Relaxed structures: Li2WO4

Films of Li2WO4 were cut with (001) or (100) faces. Each has the bulk's composition, and bare surfaces. The in-plane lattice was held at the bulk's, and all atoms relaxed.

Li2WO4 (C2/c), relaxed in HSE06:
{"group": "C2/c", "cell": {"a": 9.799, "b": 5.916, "c": 5.003, "beta": 91.43}, "sites": [["Li", "8f", 0.1945, 0.1508, 0.261], ["O", "8f", 0.105, 0.399, 0.0637], ["O", "8f", 0.127, 0.1446, 0.6269], ["W", "4e", 0, 0.3295, 0.75]]}

Li2WO4 (C2/c), relaxed in PBEsol:
{"group": "C2/c", "cell": {"a": 9.757, "b": 5.921, "c": 4.987, "beta": 91.33}, "sites": [["Li", "8f", 0.1978, 0.149, 0.2587], ["O", "8f", 0.1068, 0.3998, 0.0641], ["O", "8f", 0.1281, 0.1427, 0.6238], ["W", "4e", 0, 0.3288, 0.75]]}

Li2WO4 (C2/c), relaxed in r2SCAN:
{"group": "C2/c", "cell": {"a": 9.756, "b": 5.917, "c": 4.986, "beta": 91.24}, "sites": [["Li", "8f", 0.1981, 0.1493, 0.2573], ["O", "8f", 0.1073, 0.3995, 0.0617], ["O", "8f", 0.1273, 0.1417, 0.6214], ["W", "4e", 0, 0.3269, 0.75]]}

Li2WO4 (C2/c), relaxed in r2SCAN+D3(BJ):
{"group": "C2/c", "cell": {"a": 9.689, "b": 5.88, "c": 4.957, "beta": 91.11}, "sites": [["Li", "8f", 0.2001, 0.1487, 0.2555], ["O", "8f", 0.1086, 0.3995, 0.0612], ["O", "8f", 0.1276, 0.1396, 0.6185], ["W", "4e", 0, 0.3254, 0.75]]}

The (001) surface of Li2WO4 (C2/c), 12.5 Å film, relaxed in HSE06:
35
Lattice="5.7243 -0.0151 0 -2.6562 5.0707 0 0 0 24.824" pbc="T T F"
O 1.937 2.976 6.405
O 1.693 0.154 6.589
Li 1.045 4.787 6.873
O -0.684 1.627 7.109
Li -1.747 3.371 7.159
W 1.1 1.673 7.267
O 0.582 3.77 8.52
O 1.731 1.531 8.973
O 3.367 3.719 9.092
Li -0.872 4.871 9.785
W 1.761 3.609 9.895
Li 4.181 2.034 10.101
O 4.166 0.15 10.574
O 0.123 2.781 10.936
O 2.547 2.664 11.396
O 1.324 0.25 11.718
Li 3.523 0.344 12.409
W 0.864 1.818 12.412
Li -1.672 3.497 12.415
O -0.741 1.503 13.106
O 0.836 3.702 13.428
O 2.06 1.606 13.887
O 3.583 3.962 14.25
Li -0.476 4.861 14.723
W 2.038 3.441 14.929
Li 4.372 1.688 15.039
O 1.394 4.916 15.732
O 0.208 2.456 15.851
O 2.725 2.47 16.304
W 0.626 1.961 17.557
Li 3.446 0.22 17.665
O 1.408 0.358 17.715
Li 3.413 3.349 17.951
O 4.728 1.77 18.235
O 1.395 3.305 18.419

The (001) surface of Li2WO4 (C2/c), 12.5 Å film, relaxed in PBEsol:
35
Lattice="5.7065 0 0 -2.6346 5.0619 0 0 0 24.824" pbc="T T F"
O 1.944 2.994 6.419
O 1.696 0.171 6.635
Li 1.074 4.827 6.917
O -0.697 1.618 7.178
Li -1.729 3.386 7.172
W 1.103 1.703 7.321
O 0.596 3.725 8.52
O 1.787 1.531 9.02
O 3.398 3.73 9.098
Li -0.807 4.838 9.805
W 1.79 3.589 9.915
Li 4.21 2.011 10.011
O 4.134 0.154 10.578
O 0.118 2.765 10.932
O 2.554 2.651 11.419
O 1.322 0.221 11.708
Li 3.463 0.376 12.408
W 0.852 1.797 12.412
Li -1.614 3.458 12.416
O -0.763 1.487 13.116
O 0.823 3.701 13.405
O 2.049 1.593 13.892
O 3.586 3.95 14.245
Li -0.509 4.875 14.813
W 2.008 3.457 14.909
Li 4.315 1.73 15.019
O 1.391 4.948 15.726
O 0.184 2.504 15.804
O 2.68 2.46 16.304
W 0.653 1.976 17.503
O 1.408 0.341 17.646
Li 3.453 0.241 17.652
Li 3.437 3.393 17.907
O 4.726 1.795 18.189
O 1.409 3.318 18.405

The (001) surface of Li2WO4 (C2/c), 12.5 Å film, relaxed in r2SCAN:
35
Lattice="5.7043 -0.0013 0 -2.6347 5.0594 0 0 0 24.824" pbc="T T F"
O 1.934 2.968 6.422
O 1.689 0.141 6.612
Li 1.072 4.797 6.913
O -0.696 1.599 7.194
Li -1.737 3.363 7.168
W 1.104 1.665 7.309
O 0.596 3.75 8.541
O 1.787 1.52 9
O 3.392 3.739 9.087
Li -0.808 4.834 9.799
W 1.796 3.611 9.919
Li 4.218 2.021 10.004
O 4.157 0.17 10.594
O 0.12 2.775 10.94
O 2.562 2.66 11.41
O 1.321 0.232 11.699
Li 3.467 0.389 12.417
W 0.853 1.798 12.412
Li -1.604 3.467 12.407
O -0.752 1.491 13.125
O 0.828 3.712 13.414
O 2.057 1.599 13.884
O 3.587 3.976 14.23
Li -0.503 4.886 14.82
W 2.026 3.472 14.905
Li 4.313 1.727 15.025
O 1.402 4.947 15.737
O 0.175 2.498 15.824
O 2.702 2.471 16.283
W 0.618 1.96 17.515
O 1.391 0.333 17.63
Li 3.436 0.224 17.656
Li 3.411 3.377 17.911
O 4.701 1.774 18.212
O 1.39 3.298 18.402

The (001) surface of Li2WO4 (C2/c), 12.5 Å film, relaxed in r2SCAN+D3(BJ):
35
Lattice="5.6666 -0.0001 0 -2.6162 5.0265 0 0 0 24.824" pbc="T T F"
O 1.911 2.961 6.44
O 1.668 0.142 6.632
Li 1.07 4.794 6.949
O -0.718 1.581 7.238
Li -1.736 3.349 7.187
W 1.085 1.663 7.336
O 0.583 3.724 8.557
O 1.79 1.512 9.018
O 3.377 3.73 9.094
Li -0.79 4.799 9.814
W 1.787 3.591 9.933
Li 4.193 2.008 9.984
O 4.121 0.18 10.606
O 0.108 2.755 10.946
O 2.55 2.639 11.419
O 1.308 0.216 11.692
Li 3.424 0.395 12.421
W 0.841 1.776 12.412
Li -1.577 3.43 12.403
O -0.759 1.47 13.132
O 0.817 3.69 13.405
O 2.048 1.578 13.878
O 3.577 3.949 14.218
Li -0.501 4.857 14.84
W 2.014 3.454 14.891
Li 4.276 1.725 15.01
O 1.403 4.928 15.73
O 0.168 2.496 15.806
O 2.688 2.446 16.267
W 0.627 1.941 17.488
Li 3.426 0.217 17.637
O 1.387 0.303 17.586
Li 3.412 3.373 17.875
O 4.676 1.755 18.192
O 1.397 3.272 18.384

The (100) surface of Li2WO4 (C2/c), 9.8 Å film, relaxed in HSE06:
28
Lattice="5.9137 0 0 0 5.0043 0 0 0 21.7361" pbc="T T F"
Li 3.856 1.102 6.87
Li 2.057 3.604 6.87
O 2.148 1.778 7.199
O 3.766 4.28 7.199
O 5.324 2.071 7.427
O 0.59 4.573 7.427
W 1.006 1.138 8.407
W 4.908 3.64 8.407
O 5.298 0.172 9.457
O 0.616 2.674 9.457
O 2.087 0.475 9.659
O 3.827 2.977 9.659
Li 3.835 1.136 10.361
Li 2.079 3.638 10.361
Li 0.878 1.023 11.375
Li 5.036 3.525 11.375
O 5.043 1.684 12.077
O 0.87 4.186 12.077
O 2.341 1.987 12.279
O 3.572 4.489 12.279
W 3.963 1.021 13.329
W 1.951 3.523 13.329
O 2.367 0.087 14.309
O 3.547 2.59 14.309
O 5.105 0.381 14.537
O 0.809 2.883 14.537
Li 0.9 1.056 14.866
Li 5.014 3.559 14.866

The (100) surface of Li2WO4 (C2/c), 9.8 Å film, relaxed in PBEsol:
28
Lattice="5.9211 0 0 0 4.9868 0 0 0 21.7361" pbc="T T F"
Li 3.865 1.113 6.872
Li 2.056 3.607 6.872
O 2.159 1.784 7.195
O 3.762 4.277 7.195
O 5.34 2.068 7.429
O 0.581 4.561 7.429
W 1.012 1.141 8.417
W 4.909 3.634 8.417
O 5.308 0.181 9.481
O 0.613 2.674 9.481
O 2.1 0.462 9.673
O 3.821 2.956 9.673
Li 3.824 1.126 10.395
Li 2.097 3.619 10.395
Li 0.864 1.025 11.342
Li 5.057 3.518 11.342
O 5.061 1.689 12.063
O 0.86 4.182 12.063
O 2.348 1.97 12.255
O 3.573 4.463 12.255
W 3.973 1.01 13.319
W 1.948 3.504 13.319
O 2.379 0.083 14.307
O 3.542 2.577 14.307
O 5.12 0.367 14.541
O 0.801 2.861 14.541
Li 0.905 1.038 14.864
Li 5.016 3.531 14.864

The (100) surface of Li2WO4 (C2/c), 9.8 Å film, relaxed in r2SCAN:
28
Lattice="5.9166 0 0 0 4.9858 0 0 0 21.7361" pbc="T T F"
Li 3.865 1.107 6.853
Li 2.051 3.6 6.853
O 2.163 1.783 7.203
O 3.753 4.275 7.203
O 5.333 2.061 7.43
O 0.584 4.554 7.43
W 1.022 1.129 8.417
W 4.895 3.622 8.417
O 5.302 0.158 9.488
O 0.615 2.651 9.488
O 2.104 0.444 9.666
O 3.812 2.937 9.666
Li 3.824 1.112 10.398
Li 2.093 3.605 10.398
Li 0.865 1.038 11.338
Li 5.051 3.531 11.338
O 5.063 1.706 12.071
O 0.854 4.199 12.071
O 2.344 1.993 12.248
O 3.573 4.486 12.248
W 3.98 1.021 13.319
W 1.936 3.514 13.319
O 2.374 0.09 14.306
O 3.542 2.583 14.306
O 5.122 0.368 14.533
O 0.795 2.861 14.533
Li 0.907 1.044 14.883
Li 5.01 3.537 14.883

The (100) surface of Li2WO4 (C2/c), 9.8 Å film, relaxed in r2SCAN+D3(BJ):
28
Lattice="5.8796 0 0 0 4.9572 0 0 0 21.7361" pbc="T T F"
Li 3.847 1.094 6.847
Li 2.032 3.573 6.847
O 2.159 1.769 7.208
O 3.721 4.248 7.208
O 5.301 2.04 7.437
O 0.578 4.519 7.437
W 1.024 1.116 8.427
W 4.855 3.594 8.427
O 5.269 0.151 9.503
O 0.611 2.63 9.503
O 2.104 0.427 9.672
O 3.776 2.906 9.672
Li 3.797 1.097 10.417
Li 2.082 3.575 10.417
Li 0.857 1.042 11.32
Li 5.022 3.52 11.32
O 5.044 1.711 12.064
O 0.836 4.19 12.064
O 2.329 1.987 12.234
O 3.551 4.466 12.234
W 3.964 1.023 13.309
W 1.916 3.501 13.309
O 2.361 0.098 14.299
O 3.518 2.577 14.299
O 5.099 0.369 14.528
O 0.781 2.848 14.528
Li 0.908 1.044 14.89
Li 4.972 3.523 14.89
